Relaxed structures: Al2O3

Biaxial strain was applied to Al2O3 in the (001) plane. Positive strain is tensile. The atoms and the rest of the lattice relaxed, so that the only stress is the imposed one.

Al2O3 (C2/m), -1% biaxial strain in the (001) plane, relaxed in PBEsol (VASP):
{"group": "C2/m", "cell": {"a": 11.691, "b": 2.892, "c": 5.669, "beta": 104.02}, "sites": [["Al", "4i", 0.0933, 0, 0.7991], ["Al", "4i", 0.1578, 0.5, 0.3185], ["O", "4i", 0.0057, 0.5, 0.7456], ["O", "4i", 0.1641, 0, 0.1112], ["O", "4i", 0.1724, 0, 0.5637]]}

Al2O3 (C2/m), -2% biaxial strain in the (001) plane, relaxed in PBEsol (VASP):
{"group": "C2/m", "cell": {"a": 11.573, "b": 2.863, "c": 5.708, "beta": 104.06}, "sites": [["Al", "4i", 0.0964, 0, 0.8021], ["Al", "4i", 0.1574, 0.5, 0.3197], ["O", "4i", 0.0069, 0.5, 0.7488], ["O", "4i", 0.167, 0, 0.1132], ["O", "4i", 0.1714, 0, 0.5613]]}

Al2O3 (C2/m), -3% biaxial strain in the (001) plane, other dimensions held, relaxed in PBEsol (VASP):
{"group": "C2/m", "cell": {"a": 11.454, "b": 2.833, "c": 5.628, "beta": 103.67}, "sites": [["Al", "4i", 0.0967, 0, 0.8032], ["Al", "4i", 0.158, 0.5, 0.3199], ["O", "4i", 0.0063, 0.5, 0.7508], ["O", "4i", 0.17, 0, 0.1133], ["O", "4i", 0.1707, 0, 0.5596]]}
